Crystal record: YNi4Ge2 (P42/mnm)

The starting structure is that of YFe4Si2 (P42/mnm), with Fe replaced by Ni, and Si replaced by Ge.

VASP relaxed the atoms and the lattice in PBE, with PBE PAW potentials (Ni_pv, Ge_d, Y_sv), a 520 eV cutoff, Gaussian smearing of 0.1 eV and 4×4×7 k-points along the computed cell's own vectors. The spins are collinear and spin–orbit coupling is left out, so no moment has an orbital part. An atom's moment is the part within a sphere round it, so the atoms' moments needn't add up to the cell's.

Computing times, on virtual CPUs of a shared server
Method | k-points | Work | Runs | Total CPU time
PBE (VASP) | 4×4×7 | 1 cell of 14 atoms, relaxed | 5 | 11 h
A total includes any relaxation, mostly from another method's geometry, and further runs for band edges, spin states, other properties or references, whose cells and meshes can differ.

The PBE formation energy is against the pure elements, each relaxed by the same method, and has no fitted corrections. In a test on known compounds, such values lay typically 0.05 eV per atom from measured enthalpies, and over 0.18 in one case of ten. It doesn't show whether the crystal is stable against other compounds.

The crystal is tetragonal, P42/mnm (No. 136), with a = 7.284 Å, c = 3.746 Å. These and the sites are of the conventional cell, and the computed one has 14 atoms.

Element | Site | Position | Spin moment in PBE (μB)
Ni | 8i | 0.0864, 0.3451, 0 | 0.00
Ge | 4g | 0.2196, 0.7804, 0 | 0.00
Y | 2b | 0, 0, 1/2 | 0.00

Net spin moment of the 14-atom cell: PBE gives 0.00 μB
Formation energy: PBE gives −0.528 eV/atom
Volume: PBE gives 14.19 Å³ per atom

In PBE the state given has no atom with a moment of 0.1 μB or more, and no gap or one of under 0.1 eV. Its spins started with sizes of 1.5 μB on Ni. The crystal was first relaxed from a start with parallel spins, and two other patterns of signs were then tried at that geometry. Both ended with much the same moments as the first. An order that wasn't tried may lie lower. The relaxation kept the symmetry of the atoms and their starting spins. Any distortions of under 0.02 Å were then averaged out.